Relaxed structures: Pd3RhNi

In Pd3RhNi, every Rh atom was replaced by Co or Ir. Each began in the structure of Pd3RhNi, and the atoms and the lattice relaxed within its symmetry.

Pd3RhNi (Cm), spin-polarized, relaxed in PBEsol (VASP):
{"group": "Cm", "cell": {"a": 8.486, "b": 3.782, "c": 5.995, "beta": 134.89}, "sites": [["Ni", "2a", 0.4965, 0.5, 0.9944], ["Pd", "2a", 0.1013, 0.5, 0.3999], ["Pd", "2a", 0.2986, 0.5, 0.1946], ["Pd", "2a", 0.3994, 0, 0.6044], ["Rh", "2a", 0.2042, 0, 0.8068]]}

CoPd3Ni (Cm), held on the lattice of Pd3RhNi, spin-polarized, relaxed in PBEsol (VASP):
{"group": "Cm", "cell": {"a": 8.486, "b": 3.782, "c": 5.995, "beta": 134.89}, "sites": [["Co", "2a", 0.2042, 0, 0.8058], ["Ni", "2a", 0.4951, 0.5, 0.9931], ["Pd", "2a", 0.0999, 0.5, 0.4001], ["Pd", "2a", 0.2991, 0.5, 0.1905], ["Pd", "2a", 0.4018, 0, 0.6105]]}
